Relaxed structures: Sn2S3Se

In Sn2S3Se, one S atom in 18 (site 6 of 6) was replaced by N or F. All runs used one cell of 36 atoms, in which the atoms and the lattice relaxed.

N substituting for S (site 6 of 6) in Sn2S3Se (P3m1), 1 in 18, spin-polarized, relaxed in PBE+D3(BJ) (VASP):
{"group": "P31m", "cell": {"a": 6.404, "c": 23.37}, "sites": [["N", "1a", 0, 0, 0.2229], ["S", "1a", 0, 0, 0.0043], ["S", "1a", 0, 0, 0.5022], ["S", "2b", "1/3", "2/3", 0.0041], ["S", "2b", "1/3", "2/3", 0.2508], ["S", "2b", "1/3", "2/3", 0.5015], ["S", "3c", 0, 0.3333, 0.8783], ["S", "3c", 0, 0.6581, 0.1251], ["S", "3c", 0, 0.6666, 0.6221], ["Se", "1a", 0, 0, 0.7551], ["Se", "2b", "1/3", "2/3", 0.7552], ["Se", "3c", 0, 0.3311, 0.3686], ["Sn", "3c", 0, 0.3223, 0.1883], ["Sn", "3c", 0, 0.3334, 0.6851], ["Sn", "3c", 0, 0.6667, 0.9413], ["Sn", "3c", 0, 0.6674, 0.4385]]}

F substituting for S (site 6 of 6) in Sn2S3Se (P3m1), 1 in 18, spin-polarized, relaxed in PBE+D3(BJ) (VASP):
{"group": "P31m", "cell": {"a": 6.429, "c": 23.317}, "sites": [["F", "1a", 0, 0, 0.2281], ["S", "1a", 0, 0, 0.003], ["S", "1a", 0, 0, 0.5031], ["S", "2b", "1/3", "2/3", 0.0036], ["S", "2b", "1/3", "2/3", 0.2517], ["S", "2b", "1/3", "2/3", 0.5027], ["S", "3c", 0, 0.3336, 0.8775], ["S", "3c", 0, 0.6666, 0.6225], ["S", "3c", 0, 0.6754, 0.1237], ["Se", "1a", 0, 0, 0.7555], ["Se", "2b", "1/3", "2/3", 0.7555], ["Se", "3c", 0, 0.3314, 0.3698], ["Sn", "3c", 0, 0.3334, 0.6855], ["Sn", "3c", 0, 0.3422, 0.1851], ["Sn", "3c", 0, 0.6666, 0.9403], ["Sn", "3c", 0, 0.6669, 0.4399]]}
